Relaxed structures: Co3Cu3Cd2N2

Biaxial strain was applied to Co3Cu3Cd2N2 in the (001) plane. Positive strain is tensile. The atoms and the rest of the lattice relaxed, so that the only stress is the imposed one.

Co3Cu3Cd2N2 (P-4m2), +0.8% biaxial strain in the (001) plane, spin-polarized, relaxed in PBE (VASP):
{"group": "P-4m2", "cell": {"a": 3.929, "c": 7.795}, "sites": [["Cd", "1a", 0, 0, 0], ["Cd", "1d", 0, 0, 0.5], ["Co", "1c", 0.5, 0.5, 0.5], ["Co", "2g", 0, 0.5, 0.7453], ["Cu", "1b", 0.5, 0.5, 0], ["Cu", "2g", 0, 0.5, 0.2538], ["N", "2f", 0.5, 0.5, 0.2578]]}

Co3Cu3Cd2N2 (P-4m2), +1.6% biaxial strain in the (001) plane, spin-polarized, relaxed in PBE (VASP):
{"group": "P-4m2", "cell": {"a": 3.96, "c": 7.738}, "sites": [["Cd", "1a", 0, 0, 0], ["Cd", "1d", 0, 0, 0.5], ["Co", "1c", 0.5, 0.5, 0.5], ["Co", "2g", 0, 0.5, 0.7452], ["Cu", "1b", 0.5, 0.5, 0], ["Cu", "2g", 0, 0.5, 0.2542], ["N", "2f", 0.5, 0.5, 0.2571]]}

Co3Cu3Cd2N2 (P-4m2), +2.4% biaxial strain in the (001) plane, spin-polarized, relaxed in PBE (VASP):
{"group": "P-4m2", "cell": {"a": 3.991, "c": 7.684}, "sites": [["Cd", "1a", 0, 0, 0], ["Cd", "1d", 0, 0, 0.5], ["Co", "1c", 0.5, 0.5, 0.5], ["Co", "2g", 0, 0.5, 0.745], ["Cu", "1b", 0.5, 0.5, 0], ["Cu", "2g", 0, 0.5, 0.2545], ["N", "2f", 0.5, 0.5, 0.2565]]}

Co3Cu3Cd2N2 (P-4m2), +2.4% biaxial strain in the (001) plane, other dimensions held, spin-polarized, relaxed in PBE (VASP):
{"group": "P-4m2", "cell": {"a": 3.991, "c": 7.856}, "sites": [["Cd", "1a", 0, 0, 0], ["Cd", "1d", 0, 0, 0.5], ["Co", "1c", 0.5, 0.5, 0.5], ["Co", "2g", 0, 0.5, 0.7443], ["Cu", "1b", 0.5, 0.5, 0], ["Cu", "2g", 0, 0.5, 0.2546], ["N", "2f", 0.5, 0.5, 0.2581]]}
